Relaxed structures: ZrPd2Sb

In ZrPd2Sb, one Sb atom in 8 was replaced by Si or As. All runs used one cell of 32 atoms, in which the atoms and the lattice relaxed.

ZrPd2Sb (P63/mmc), relaxed in r2SCAN+D3(BJ)-ATM:
{"group": "P6_3/mmc", "cell": {"a": 4.437, "c": 8.682}, "sites": [["Pd", "4f", "1/3", "2/3", 0.5941], ["Sb", "2a", 0, 0, 0], ["Zr", "2c", "1/3", "2/3", 0.25]]}

Si substituting for Sb in ZrPd2Sb (P63/mmc), 1 in 8, relaxed in r2SCAN:
{"group": "P-3m1", "cell": {"a": 8.839, "c": 8.727}, "sites": [["Pd", "2d", "1/3", "2/3", 0.0908], ["Pd", "2d", "1/3", "2/3", 0.4044], ["Pd", "6i", 0.1554, 0.3107, 0.9124], ["Pd", "6i", 0.1667, 0.3335, 0.6007], ["Sb", "1b", 0, 0, 0.5], ["Sb", "3e", 0, 0.5, 0], ["Sb", "3f", 0, 0.5, 0.5], ["Si", "1a", 0, 0, 0], ["Zr", "2d", "1/3", "2/3", 0.7497], ["Zr", "6i", 0.1666, 0.3333, 0.2496]]}

Si substituting for Sb in ZrPd2Sb (P63/mmc), 1 in 8, relaxed in PBEsol:
{"group": "P-3m1", "cell": {"a": 8.801, "c": 8.593}, "sites": [["Pd", "2d", "1/3", "2/3", 0.5939], ["Pd", "2d", "1/3", "2/3", 0.9093], ["Pd", "6i", 0.1561, 0.3122, 0.0874], ["Pd", "6i", 0.1667, 0.3335, 0.4019], ["Sb", "1b", 0, 0, 0.5], ["Sb", "3e", 0, 0.5, 0], ["Sb", "3f", 0, 0.5, 0.5], ["Si", "1a", 0, 0, 0], ["Zr", "2d", "1/3", "2/3", 0.2493], ["Zr", "6i", 0.1667, 0.3334, 0.7503]]}

Si substituting for Sb in ZrPd2Sb (P63/mmc), 1 in 8, relaxed in r2SCAN+D3(BJ)-ATM:
{"group": "P-3m1", "cell": {"a": 8.816, "c": 8.684}, "sites": [["Pd", "2d", "1/3", "2/3", 0.5952], ["Pd", "2d", "1/3", "2/3", 0.9094], ["Pd", "6i", 0.1556, 0.3112, 0.0876], ["Pd", "6i", 0.1667, 0.3334, 0.4], ["Sb", "1b", 0, 0, 0.5], ["Sb", "3e", 0, 0.5, 0], ["Sb", "3f", 0, 0.5, 0.5], ["Si", "1a", 0, 0, 0], ["Zr", "2d", "1/3", "2/3", 0.25], ["Zr", "6i", 0.1667, 0.3333, 0.7504]]}

Si substituting for Sb in ZrPd2Sb (P63/mmc), 1 in 8, relaxed in HSE06:
{"group": "P-3m1", "cell": {"a": 8.818, "c": 8.675}, "sites": [["Pd", "2d", "1/3", "2/3", 0.0869], ["Pd", "2d", "1/3", "2/3", 0.4023], ["Pd", "6i", 0.1559, 0.3118, 0.913], ["Pd", "6i", 0.1666, 0.3332, 0.5991], ["Sb", "1b", 0, 0, 0.5], ["Sb", "3e", 0, 0.5, 0], ["Sb", "3f", 0, 0.5, 0.5], ["Si", "1a", 0, 0, 0], ["Zr", "2d", "1/3", "2/3", 0.7469], ["Zr", "6i", 0.1664, 0.3328, 0.2499]]}

As substituting for Sb in ZrPd2Sb (P63/mmc), 1 in 8, relaxed in r2SCAN+D3(BJ)-ATM:
{"group": "P-3m1", "cell": {"a": 8.834, "c": 8.681}, "sites": [["As", "1a", 0, 0, 0], ["Pd", "2d", "1/3", "2/3", 0.0972], ["Pd", "2d", "1/3", "2/3", 0.4083], ["Pd", "6i", 0.1619, 0.3239, 0.9086], ["Pd", "6i", 0.1671, 0.3342, 0.5964], ["Sb", "1b", 0, 0, 0.5], ["Sb", "3e", 0, 0.5, 0], ["Sb", "3f", 0, 0.5, 0.5], ["Zr", "2d", "1/3", "2/3", 0.7542], ["Zr", "6i", 0.1656, 0.3312, 0.249]]}
